Relaxed structures: In5GaN6

Biaxial strain was applied to In5GaN6 in the (001) plane. Positive strain is tensile. The atoms and the rest of the lattice relaxed, so that the only stress is the imposed one.

In5GaN6 (Pmm2), +1.5% biaxial strain in the (001) plane, relaxed in PBE:
{"group": "Pmm2", "cell": {"a": 3.556, "b": 10.717, "c": 4.868}, "sites": [["Ga", "1d", 0.5, 0.5, 0.5071], ["In", "1a", 0, 0, 0.9981], ["In", "2g", 0, 0.3422, 0.0017], ["In", "2h", 0.5, 0.1726, 0.4993], ["N", "1b", 0, 0.5, 0.2914], ["N", "1c", 0.5, 0, 0.7409], ["N", "2g", 0, 0.1704, 0.2417], ["N", "2h", 0.5, 0.3474, 0.7385]]}

In5GaN6 (Pmm2), +3% biaxial strain in the (001) plane, relaxed in PBE:
{"group": "Pmm2", "cell": {"a": 3.608, "b": 10.875, "c": 4.769}, "sites": [["Ga", "1d", 0.5, 0.5, 0.5076], ["In", "1a", 0, 0, 0.9982], ["In", "2g", 0, 0.3423, 0.0018], ["In", "2h", 0.5, 0.1726, 0.4992], ["N", "1b", 0, 0.5, 0.2919], ["N", "1c", 0.5, 0, 0.7408], ["N", "2g", 0, 0.1705, 0.2414], ["N", "2h", 0.5, 0.3474, 0.7383]]}

In5GaN6 (Pmm2), +4.5% biaxial strain in the (001) plane, relaxed in PBE:
{"group": "Pmm2", "cell": {"a": 3.661, "b": 11.033, "c": 4.665}, "sites": [["Ga", "1d", 0.5, 0.5, 0.5082], ["In", "1a", 0, 0, 0.9981], ["In", "2g", 0, 0.3425, 0.0018], ["In", "2h", 0.5, 0.1726, 0.4991], ["N", "1b", 0, 0.5, 0.2926], ["N", "1c", 0.5, 0, 0.7407], ["N", "2g", 0, 0.1706, 0.2412], ["N", "2h", 0.5, 0.3474, 0.7381]]}

In5GaN6 (Pmm2), +4.5% biaxial strain in the (001) plane, other dimensions held, relaxed in PBE:
{"group": "Pmm2", "cell": {"a": 3.661, "b": 11.033, "c": 4.964}, "sites": [["Ga", "1d", 0.5, 0.5, 0.5104], ["In", "1a", 0, 0, 0.9968], ["In", "2g", 0, 0.3421, 0.0022], ["In", "2h", 0.5, 0.1724, 0.4976], ["N", "1b", 0, 0.5, 0.2893], ["N", "1c", 0.5, 0, 0.7418], ["N", "2g", 0, 0.1702, 0.2421], ["N", "2h", 0.5, 0.3472, 0.739]]}
